Relaxed structures: AlAs

In AlAs, one Al atom in 27 was replaced by Fe or Pb. All runs used one cell of 54 atoms, in which the atoms and the lattice relaxed.

AlAs (F-43m), relaxed in r2SCAN+rVV10:
{"group": "F-43m", "cell": {"a": 5.665}, "sites": [["Al", "4a", 0, 0, 0], ["As", "4d", 0.25, 0.25, 0.75]]}

Fe substituting for Al in AlAs (F-43m), 1 in 27, spin-polarized, relaxed in r2SCAN:
{"group": "F-43m", "cell": {"a": 17.032}, "sites": [["Al", "16e", 0.1667, 0.1667, 0.3333], ["Al", "16e", 0.1667, 0.1667, 0.6667], ["Al", "24f", 0, 0, 0.3333], ["Al", "48h", 0, 0.1665, 0.8335], ["As", "4d", 0.25, 0.25, 0.75], ["As", "16e", 0.0828, 0.0828, 0.0828], ["As", "16e", 0.0833, 0.0833, 0.4167], ["As", "24g", 0.0834, 0.25, 0.25], ["As", "48h", 0.0833, 0.0833, 0.75], ["Fe", "4a", 0, 0, 0]]}

Fe substituting for Al in AlAs (F-43m), 1 in 27, spin-polarized, relaxed in PBEsol:
{"group": "F-43m", "cell": {"a": 17.012}, "sites": [["Al", "16e", 0.1667, 0.1667, 0.6667], ["Al", "16e", 0.1667, 0.1667, 0.3333], ["Al", "24f", 0, 0, 0.3333], ["Al", "48h", 0.0002, 0.1663, 0.1663], ["As", "4d", 0.25, 0.25, 0.75], ["As", "16e", 0.0815, 0.0815, 0.0815], ["As", "16e", 0.0833, 0.0833, 0.4167], ["As", "24g", 0.0833, 0.25, 0.25], ["As", "48h", 0.0833, 0.0833, 0.7501], ["Fe", "4a", 0, 0, 0]]}

Fe substituting for Al in AlAs (F-43m), 1 in 27, spin-polarized, relaxed in r2SCAN+rVV10:
{"group": "F-43m", "cell": {"a": 16.991}, "sites": [["Al", "16e", 0.1667, 0.1667, 0.3333], ["Al", "16e", 0.1667, 0.1667, 0.6667], ["Al", "24f", 0, 0, 0.3333], ["Al", "48h", 0, 0.1665, 0.8335], ["As", "4d", 0.25, 0.25, 0.75], ["As", "16e", 0.0827, 0.0827, 0.0827], ["As", "16e", 0.0833, 0.0833, 0.4167], ["As", "24g", 0.0833, 0.25, 0.25], ["As", "48h", 0.0833, 0.0833, 0.75], ["Fe", "4a", 0, 0, 0]]}

Pb substituting for Al in AlAs (F-43m), 1 in 27, spin-polarized, relaxed in r2SCAN:
{"group": "F-43m", "cell": {"a": 17.122}, "sites": [["Al", "16e", 0.1666, 0.1666, 0.3334], ["Al", "16e", 0.1666, 0.1666, 0.6666], ["Al", "24f", 0, 0, 0.3334], ["Al", "48h", 0.0003, 0.1684, 0.8316], ["As", "4d", 0.25, 0.25, 0.75], ["As", "16e", 0.0833, 0.0833, 0.4167], ["As", "16e", 0.0922, 0.0922, 0.0922], ["As", "24g", 0.0836, 0.25, 0.25], ["As", "48h", 0.0833, 0.0833, 0.75], ["Pb", "4a", 0, 0, 0]]}

Pb substituting for Al in AlAs (F-43m), 1 in 27, spin-polarized, relaxed in PBEsol:
{"group": "F-43m", "cell": {"a": 17.108}, "sites": [["Al", "16e", 0.1666, 0.1666, 0.3334], ["Al", "16e", 0.1666, 0.1666, 0.6666], ["Al", "24f", 0, 0, 0.3334], ["Al", "48h", 0.0005, 0.1684, 0.8316], ["As", "4d", 0.25, 0.25, 0.75], ["As", "16e", 0.0833, 0.0833, 0.4167], ["As", "16e", 0.092, 0.092, 0.092], ["As", "24g", 0.0836, 0.25, 0.25], ["As", "48h", 0.0833, 0.0833, 0.75], ["Pb", "4a", 0, 0, 0]]}

Pb substituting for Al in AlAs (F-43m), 1 in 27, spin-polarized, relaxed in r2SCAN+rVV10:
{"group": "F-43m", "cell": {"a": 17.079}, "sites": [["Al", "16e", 0.1666, 0.1666, 0.3334], ["Al", "16e", 0.1666, 0.1666, 0.6666], ["Al", "24f", 0, 0, 0.3334], ["Al", "48h", 0.0004, 0.1683, 0.8317], ["As", "4d", 0.25, 0.25, 0.75], ["As", "16e", 0.0833, 0.0833, 0.4167], ["As", "16e", 0.0922, 0.0922, 0.0922], ["As", "24g", 0.0836, 0.25, 0.25], ["As", "48h", 0.0833, 0.0833, 0.75], ["Pb", "4a", 0, 0, 0]]}
